Relaxed structures: As2Se3

The amount of I in a sheet of As2Se3 was varied, by putting it in place of one Se atom (site 1 of 3) in cells of 30, 20 and 10 atoms. In each cell the atoms and the in-plane lattice relaxed.

A sheet of As2Se3, relaxed in PBEsol (GPAW):
10
Lattice="9.3876 0 0 0 3.7162 0 0 0 18.8568" pbc="T T F"
Se 7.671 2.787 6.599
As 8.974 0.929 7.728
Se 4.567 0.929 7.783
As 6.057 2.787 8.797
Se 1.585 2.787 9.002
Se 7.802 0.929 9.855
As 3.33 0.929 10.059
As 0.413 2.787 11.129
Se 4.82 2.787 11.074
Se 1.717 0.929 12.258

I substituting for Se (site 1 of 3) in a sheet of As2Se3, 5.56% I, relaxed in PBEsol (GPAW):
30
Lattice="9.6185 0 0 0 11.3777 0 0 0 18.8568" pbc="T T F"
Se 7.875 2.783 6.648
Se 7.897 6.637 6.64
Se 7.875 10.491 6.648
As 9.093 0.948 7.675
Se 4.744 4.754 7.732
Se 4.744 8.52 7.732
Se 4.684 0.948 7.763
As 9.119 4.739 7.774
As 9.119 8.535 7.774
As 6.05 2.922 8.771
As 6.272 6.637 8.834
As 6.05 10.352 8.771
Se 1.617 2.85 9.029
Se 1.595 6.637 8.953
Se 1.617 10.424 9.029
Se 7.924 4.752 9.869
Se 7.924 8.521 9.869
As 3.354 0.948 9.971
As 3.405 4.784 9.97
As 3.405 8.49 9.97
I 7.884 0.948 10.178
Se 4.805 2.888 11.003
Se 4.871 6.637 11.013
Se 4.805 10.386 11.003
As 0.55 6.637 11.118
As 0.636 2.911 11.225
As 0.636 10.363 11.225
Se 1.876 0.948 12.243
Se 1.924 4.812 12.211
Se 1.924 8.462 12.211

I substituting for Se (site 1 of 3) in a sheet of As2Se3, 8.33% I, relaxed in PBEsol (GPAW):
20
Lattice="9.677 0 0 0 7.6384 0 0 0 18.8568" pbc="T T F"
Se 7.953 2.8 6.625
Se 7.953 6.748 6.625
As 9.16 0.955 7.613
Se 4.755 4.774 7.71
Se 4.701 0.955 7.753
As 9.128 4.774 7.751
As 6.115 2.934 8.769
As 6.115 6.614 8.769
Se 1.617 2.863 9.049
Se 1.617 6.685 9.049
Se 7.919 4.774 9.818
As 3.39 0.955 9.94
As 3.387 4.774 9.983
I 7.945 0.955 10.141
Se 4.855 2.896 10.976
Se 4.855 6.652 10.976
As 0.679 2.912 11.264
As 0.679 6.636 11.264
Se 1.892 0.955 12.249
Se 2.056 4.774 12.243

I substituting for Se (site 1 of 3) in a sheet of As2Se3, 16.7% I, spin-polarized, relaxed in PBEsol (GPAW):
10
Lattice="9.8727 0 0 0 3.7214 0 0 0 18.8568" pbc="T T F"
Se 8.145 2.791 6.727
As 9.605 0.93 7.443
Se 5.012 0.93 7.725
Se 1.535 2.791 8.899
As 6.328 2.791 8.853
As 3.407 0.93 9.863
I 7.948 0.93 10.58
Se 4.792 2.791 10.978
As 0.586 2.791 11.114
Se 2.006 0.93 12.101
